Relaxed structures: MgLa9Sn2

One point defect at a time was put into MgLa9Sn2: Mg-on-Sn antisite; Mg-on-La antisite (site 2 of 4). The perfect cell has 24 atoms. Its lattice was held, and the atoms relaxed.

A neutral Mg-on-Sn antisite in MgLa9Sn2 (P4/mmm), 24-atom cell, relaxed in r2SCAN:
{"group": "I4mm", "cell": {"a": 7.185, "c": 30.281}, "sites": [["La", "4b", 0, 0.5, 0.1658], ["La", "4b", 0, 0.5, 0.335], ["La", "4b", 0, 0.5, 0.4995], ["La", "8c", 0.2459, 0.2459, 0.9155], ["La", "8c", 0.2462, 0.2462, 0.7488], ["La", "8c", 0.2494, 0.2494, 0.0855], ["Mg", "2a", 0, 0, 0.3333], ["Mg", "2a", 0, 0, 0.5005], ["Mg", "2a", 0, 0, 0.9994], ["Sn", "2a", 0, 0, 0.1681], ["Sn", "2a", 0, 0, 0.6667], ["Sn", "2a", 0, 0, 0.832]]}

A neutral Mg-on-Sn antisite in MgLa9Sn2 (P4/mmm), 24-atom cell, relaxed in PBEsol:
{"group": "I4mm", "cell": {"a": 7.048, "c": 29.572}, "sites": [["La", "4b", 0, 0.5, 0.1657], ["La", "4b", 0, 0.5, 0.3354], ["La", "4b", 0, 0.5, 0.4992], ["La", "8c", 0.2456, 0.2456, 0.9156], ["La", "8c", 0.2457, 0.2457, 0.7488], ["La", "8c", 0.2489, 0.2489, 0.0855], ["Mg", "2a", 0, 0, 0.3333], ["Mg", "2a", 0, 0, 0.5005], ["Mg", "2a", 0, 0, 0.9995], ["Sn", "2a", 0, 0, 0.1679], ["Sn", "2a", 0, 0, 0.6666], ["Sn", "2a", 0, 0, 0.8322]]}

A neutral Mg-on-La antisite (site 2 of 4) in MgLa9Sn2 (P4/mmm), 24-atom cell, relaxed in r2SCAN:
{"group": "Fmmm", "cell": {"a": 10.161, "b": 10.161, "c": 30.281}, "sites": [["La", "4a", 0, 0, 0], ["La", "8d", 0.25, 0, 0.25], ["La", "8e", 0.25, 0.25, 0], ["La", "8i", 0, 0, 0.1668], ["La", "8i", 0, 0, 0.3337], ["La", "16j", 0.25, 0.25, 0.1613], ["La", "16n", 0.2487, 0, 0.4199], ["Mg", "4b", 0, 0, 0.5], ["Mg", "8c", 0, 0.25, 0.25], ["Sn", "16m", 0, 0.2494, 0.0821]]}

A neutral Mg-on-La antisite (site 2 of 4) in MgLa9Sn2 (P4/mmm), 24-atom cell, relaxed in PBEsol:
{"group": "Fmmm", "cell": {"a": 9.967, "b": 9.967, "c": 29.572}, "sites": [["La", "4a", 0, 0, 0], ["La", "8d", 0.25, 0, 0.25], ["La", "8e", 0.25, 0.25, 0], ["La", "8i", 0, 0, 0.166], ["La", "8i", 0, 0, 0.3342], ["La", "16j", 0.25, 0.25, 0.1627], ["La", "16n", 0.2489, 0, 0.4186], ["Mg", "4b", 0, 0, 0.5], ["Mg", "8c", 0, 0.25, 0.25], ["Sn", "16m", 0, 0.2496, 0.4179]]}
